Relaxed structures: NbN

In NbN, one Nb atom in 18 was replaced by Sc or Cd. All runs used one cell of 36 atoms, in which the atoms and the lattice relaxed.

NbN (P-6m2), relaxed in r2SCAN+SOC:
{"group": "P-6m2", "cell": {"a": 2.953, "c": 2.877}, "sites": [["N", "1c", "1/3", "2/3", 0], ["Nb", "1b", 0, 0, 0.5]]}

Sc substituting for Nb in NbN (P-6m2), 1 in 18, relaxed in r2SCAN:
{"group": "R3m", "cell": {"a": 8.877, "c": 17.206}, "sites": [["N", "9b", 0.221, 0.442, 0.5814], ["N", "9b", 0.221, 0.4421, 0.7519], ["N", "9b", 0.2219, 0.4438, 0.4166], ["N", "9b", 0.222, 0.111, 0.4165], ["N", "9b", 0.2221, 0.4443, 0.2502], ["N", "9b", 0.2222, 0.4443, 0.9167], ["Nb", "3a", 0, 0, 0.166], ["Nb", "3a", 0, 0, 0.3332], ["Nb", "3a", 0, 0, 0.5], ["Nb", "3a", 0, 0, 0.6668], ["Nb", "3a", 0, 0, 0.834], ["Nb", "18c", 0.0008, 0.3337, 0.5], ["Nb", "18c", 0.0009, 0.3339, 0.3333], ["Sc", "3a", 0, 0, 0]]}

Sc substituting for Nb in NbN (P-6m2), 1 in 18, relaxed in PBEsol:
{"group": "R3m", "cell": {"a": 8.82, "c": 17.092}, "sites": [["N", "9b", 0.2209, 0.4417, 0.5815], ["N", "9b", 0.2209, 0.4418, 0.7518], ["N", "9b", 0.222, 0.444, 0.4166], ["N", "9b", 0.2221, 0.111, 0.4165], ["N", "9b", 0.2221, 0.4442, 0.9167], ["N", "9b", 0.2222, 0.1111, 0.5835], ["Nb", "3a", 0, 0, 0.1659], ["Nb", "3a", 0, 0, 0.3332], ["Nb", "3a", 0, 0, 0.5], ["Nb", "3a", 0, 0, 0.6668], ["Nb", "3a", 0, 0, 0.8341], ["Nb", "18c", 0.0008, 0.3337, 0.5], ["Nb", "18c", 0.0008, 0.334, 0.3333], ["Sc", "3a", 0, 0, 0]]}

Sc substituting for Nb in NbN (P-6m2), 1 in 18, relaxed in r2SCAN+SOC:
{"group": "R3m", "cell": {"a": 8.877, "c": 17.204}, "sites": [["N", "9b", 0.221, 0.442, 0.5814], ["N", "9b", 0.2211, 0.4421, 0.7519], ["N", "9b", 0.2219, 0.4437, 0.4165], ["N", "9b", 0.222, 0.111, 0.4165], ["N", "9b", 0.2221, 0.4443, 0.2502], ["N", "9b", 0.2222, 0.4443, 0.9167], ["Nb", "3a", 0, 0, 0.166], ["Nb", "3a", 0, 0, 0.3332], ["Nb", "3a", 0, 0, 0.5], ["Nb", "3a", 0, 0, 0.6668], ["Nb", "3a", 0, 0, 0.834], ["Nb", "18c", 0.0008, 0.3337, 0.5], ["Nb", "18c", 0.0008, 0.3339, 0.3333], ["Sc", "3a", 0, 0, 0]]}

Sc substituting for Nb in NbN (P-6m2), 1 in 18, relaxed in HSE06:
{"group": "R3m", "cell": {"a": 8.825, "c": 17.101}, "sites": [["N", "9b", 0.2209, 0.4418, 0.5812], ["N", "9b", 0.2211, 0.4421, 0.752], ["N", "9b", 0.2216, 0.4432, 0.4165], ["N", "9b", 0.2219, 0.4438, 0.2504], ["N", "9b", 0.222, 0.111, 0.4166], ["N", "9b", 0.2222, 0.1111, 0.25], ["Nb", "3a", 0, 0, 0.166], ["Nb", "3a", 0, 0, 0.3332], ["Nb", "3a", 0, 0, 0.5001], ["Nb", "3a", 0, 0, 0.6668], ["Nb", "3a", 0, 0, 0.8339], ["Nb", "18c", 0.0008, 0.3337, 0.5], ["Nb", "18c", 0.001, 0.3341, 0.3333], ["Sc", "3a", 0, 0, 0]]}

Cd substituting for Nb in NbN (P-6m2), 1 in 18, relaxed in r2SCAN:
{"group": "R3m", "cell": {"a": 8.906, "c": 17.231}, "sites": [["Cd", "3a", 0, 0, 0], ["N", "9b", 0.2143, 0.4285, 0.579], ["N", "9b", 0.2145, 0.4289, 0.7542], ["N", "9b", 0.2218, 0.1109, 0.25], ["N", "9b", 0.2219, 0.4439, 0.2511], ["N", "9b", 0.222, 0.4439, 0.4165], ["N", "9b", 0.2221, 0.4443, 0.0826], ["Nb", "3a", 0, 0, 0.1643], ["Nb", "3a", 0, 0, 0.3328], ["Nb", "3a", 0, 0, 0.5001], ["Nb", "3a", 0, 0, 0.6672], ["Nb", "3a", 0, 0, 0.8354], ["Nb", "18c", 0.0004, 0.3347, 0.1666], ["Nb", "18c", 0.0018, 0.3347, 0.3334]]}

Cd substituting for Nb in NbN (P-6m2), 1 in 18, relaxed in PBEsol:
{"group": "R3m", "cell": {"a": 8.85, "c": 17.118}, "sites": [["Cd", "3a", 0, 0, 0], ["N", "9b", 0.2138, 0.4276, 0.5789], ["N", "9b", 0.214, 0.428, 0.7543], ["N", "9b", 0.2216, 0.1108, 0.25], ["N", "9b", 0.2221, 0.4441, 0.251], ["N", "9b", 0.2221, 0.4442, 0.4166], ["N", "9b", 0.2222, 0.4444, 0.0826], ["Nb", "3a", 0, 0, 0.1641], ["Nb", "3a", 0, 0, 0.3328], ["Nb", "3a", 0, 0, 0.5002], ["Nb", "3a", 0, 0, 0.6672], ["Nb", "3a", 0, 0, 0.8356], ["Nb", "18c", 0.0006, 0.3349, 0.1666], ["Nb", "18c", 0.0014, 0.3346, 0.3333]]}

Cd substituting for Nb in NbN (P-6m2), 1 in 18, relaxed in r2SCAN+SOC:
{"group": "R3m", "cell": {"a": 8.906, "c": 17.23}, "sites": [["Cd", "3a", 0, 0, 0], ["N", "9b", 0.2143, 0.4285, 0.579], ["N", "9b", 0.2145, 0.4289, 0.7542], ["N", "9b", 0.2218, 0.1109, 0.25], ["N", "9b", 0.2219, 0.4438, 0.2511], ["N", "9b", 0.2219, 0.4438, 0.4165], ["N", "9b", 0.2221, 0.4443, 0.0826], ["Nb", "3a", 0, 0, 0.1643], ["Nb", "3a", 0, 0, 0.3328], ["Nb", "3a", 0, 0, 0.5001], ["Nb", "3a", 0, 0, 0.6672], ["Nb", "3a", 0, 0, 0.8354], ["Nb", "18c", 0.0004, 0.3347, 0.1666], ["Nb", "18c", 0.0017, 0.3347, 0.3334]]}

Cd substituting for Nb in NbN (P-6m2), 1 in 18, relaxed in HSE06:
{"group": "R3m", "cell": {"a": 8.852, "c": 17.12}, "sites": [["Cd", "3a", 0, 0, 0], ["N", "9b", 0.2139, 0.4277, 0.5791], ["N", "9b", 0.2141, 0.4282, 0.7541], ["N", "9b", 0.2215, 0.1108, 0.2499], ["N", "9b", 0.2219, 0.4438, 0.2511], ["N", "9b", 0.222, 0.444, 0.4165], ["N", "9b", 0.2222, 0.4444, 0.0826], ["Nb", "3a", 0, 0, 0.1641], ["Nb", "3a", 0, 0, 0.3328], ["Nb", "3a", 0, 0, 0.5002], ["Nb", "3a", 0, 0, 0.6672], ["Nb", "3a", 0, 0, 0.8356], ["Nb", "18c", 0.0005, 0.3347, 0.1666], ["Nb", "18c", 0.0016, 0.3347, 0.3334]]}
